Crystal record: Ta3Zr2NbN3 (Cm)

This crystal was built from TaNbN (P31m; itself made from Ta2N by substitution) by replacing 66.7% of the Nb by Zr in an ordered pattern.

r2SCAN: meta-GGA DFT (VASP), gave the structure
PBEsol: plane-wave DFT (Quantum ESPRESSO), relaxed for itself
MACE-MPA-0: machine-learned potential, relaxed for itself

Computing times, on virtual CPUs of a shared server
Method | k-points | One run
r2SCAN (VASP) | 7×7×7 | not given
r2SCAN (GPAW) | 7×7×7 | 12 min on 8 CPUs
PBEsol (Quantum ESPRESSO) | 7×7×7 | not given
MACE-MPA-0 | n/a | under 1 s on 1 CPU
One run is the wall time to compute the 9-atom cell from scratch, at fixed geometry with those k-points, plus any analysis of its bands, orbitals and charges, which differs between methods.

The density of states is a broadened average over interpolated bands, and can be 20% or more from the value at the Fermi level itself.

data_Ta3Zr2NbN3
_symmetry_space_group_name_H-M 'Cm'
_symmetry_Int_Tables_number 8
_cell_length_a 5.411
_cell_length_b 9.321
_cell_length_c 5.034
_cell_angle_alpha 90
_cell_angle_beta 90.39
_cell_angle_gamma 90
loop_
_atom_site_label
_atom_site_fract_x
_atom_site_fract_y
_atom_site_fract_z
N1 0.499 0.1638 0.5113
N2 0.0058 0 0.9873
Zr1 0.3333 0.3324 0.2467
Nb1 0.3355 0 0.2456
Ta1 0.1676 0.1653 0.7468
Ta2 0.6591 0 0.7576

Formation energy (eV/atom): r2SCAN gives −1.185, PBEsol gives −1.206, MACE-MPA-0 gives −1.010
Volume per atom (Å³): r2SCAN gives 14.11, PBEsol gives 13.81, MACE-MPA-0 gives 14.35
Bulk modulus (GPa): MACE-MPA-0 gives 234
Density of states within 0.4 eV of E_F (states/eV per atom): r2SCAN gives 0.33, PBEsol gives 0.36

It has no band gap in r2SCAN, and the states at the Fermi level are mainly Ta d and Zr d.

At 0 K, MACE-MPA-0 finds no imaginary vibration in a supercell of 72 atoms. Its r2SCAN energy of mixing from TaNbN and TaZrN in the P31m structure is −12 meV/atom.